Tetragonal RuCo6Ni from first principles

RuCo6Ni was modelled from RuIr6Ni (P4/mmm) by replacing Ir by Co.

Method
Our DFT code relaxed the cell in r2SCAN, with our DFT code's soft PAW datasets, plane waves to 500 eV, Gaussian smearing of 0.1 eV. That geometry also served for PBEsol+SOC (VASP). A copy was also relaxed with PBEsol (our DFT code).

Computing times, on virtual CPUs of a shared Intel Xeon server
Method | k-points | One run
r2SCAN (our DFT code) | 11×11×5 | 2.5 min on 2 CPUs
PBEsol (our DFT code) | 11×11×5 | 2.3 min on 1 CPU
PBEsol+SOC (VASP) | 11×11×5 | not given
r2SCAN (our DFT code, second run) | 11×11×5 | 83 s on 2 CPUs
HSE12s (our DFT code) | 9×9×4 | 2.3 min on 12 CPUs
PBEsol+DMFT (w2dynamics) | 12×12×6 | not given
One run is the wall time to compute the 8-atom cell from scratch, at fixed geometry with those k-points, plus any analysis of its bands, orbitals and charges, which differs between methods. DMFT's k-points and times are for primitive cells, which can have fewer atoms, and one run covers its bands and all the iterations of its loop.

r2SCAN tends to overstate a metal's moments. Bulk RuCo6Ni was computed with parallel spins. At its relaxed geometry under PBEsol, one antiparallel start ends within 15 meV per magnetic atom, so the true order is left open. That test may not hold for r2SCAN, which finds much larger moments.

Structure
The crystal is tetragonal (P4/mmm). Its primitive cell in JSON:
{"lattice_angstrom": [[3.583, 0.0, 0.0], [0.0, 3.583, 0.0], [0.0, 0.0, 7.0618]], "species": ["Ni", "Ru", "Co", "Co", "Co", "Co", "Co", "Co"], "fractional": [[0.0, 0.0, 0.0], [0.0, 0.0, 0.5], [0.5, 0.5, 0.0], [0.5, 0.5, 0.5], [0.0, 0.5, 0.2389], [0.0, 0.5, 0.7611], [0.5, 0.0, 0.2389], [0.5, 0.0, 0.7611]]}

Properties
Property | Method and value
Formation energy (eV/atom) | r2SCAN gives 0.055, PBEsol gives 0.093
Spin moment per atom (μB) | r2SCAN gives 1.70, PBEsol gives 1.03, PBEsol+SOC gives 1.27
Volume per atom (Å³) | r2SCAN gives 11.33, PBEsol gives 10.67
Bulk modulus (GPa) | r2SCAN gives 209, PBEsol gives 245

It has no band gap in r2SCAN, and the states at the Fermi level are mainly Co d. The hybrid HSE06 in our DFT code has no result, as it relaxes the crystal to another structure. Dynamical mean-field theory (PBEsol+DMFT in w2dynamics; U = 7.3 eV and J = 0.88 eV on Co d; U = 8.5 eV and J = 0.93 eV on Ni d; U = 4.7 eV and J = 0.62 eV on Ru d) describes the paramagnet at 600 K. Such results depend on U and J. The paramagnet is a Fermi liquid. It has a mass enhancement of 2.2 and unscreened d moments of up to 0.9 μB.

Stability
At 0 K, PBEsol finds no imaginary vibration at the zone centre. In r2SCAN it is unstable against its elements.